Cubic Cu3SbS4 from first principles

Cu3SbS4 was built from Cu3AsS4 (P-43m) by replacing As by Sb.

We optimised the atoms and lattice with plane-wave r2SCAN in VASP, keeping the symmetry. We then ran the hybrid HSE06 (VASP) on the result. For comparison we relaxed it with PBEsol (VASP) and the machine-learned potential MACE-MPA-0.

Computing times, on virtual CPUs of a shared Intel Xeon server
Method | k-points | One run
r2SCAN (VASP) | 7×7×7 | not given
r2SCAN (GPAW) | 7×7×7 | 2.8 min on 2 CPUs
PBEsol (VASP) | 7×7×7 | not given
TM (VASP) | 7×7×7 | not given
HSE06 (VASP) | 6×6×6 | not given
MACE-MPA-0 | n/a | under 1 s on 1 CPU
One run is the wall time to compute the 8-atom cell from scratch, at fixed geometry with those k-points, plus any analysis of its bands, orbitals and charges, which differs between methods. HSE06 (VASP) takes its exact exchange from every second k-point along each axis.

The formation energy's elemental references include the S8 molecule. HSE06 tends to make a metal's bands too wide and its moments too large, so a GGA is often nearer to measurement. The density of states is a broadened average over interpolated bands, and can be 20% or more from the value at the Fermi level itself.

Property | r2SCAN | HSE06 | PBEsol | MACE-MPA-0
Formation energy (eV/atom) | −0.321 | n/a | −0.261 | −0.231
Volume per atom (Å³) | 19.38 | n/a | 19.01 | 19.94
Bulk modulus (GPa) | n/a | n/a | n/a | 64
Density of states at E_F (states/eV per atom) | 0.22 | 0.09 | 0.28 | n/a

It has no band gap in r2SCAN, and the states at the Fermi level are mainly Cu d and S p. It has none in HSE06 either.

A sample of this composition has been made, with a cell that fits I-42m (Goto et al., 2015).

At 0 K, MACE-MPA-0 finds no imaginary vibration in a supercell of 64 atoms.

Cubic, P-43m (No. 215), with a = 5.372 Å
S 4e (0.264, 0.264, 0.264)
Cu 3c (0, 1/2, 1/2)
Sb 1a (0, 0, 0)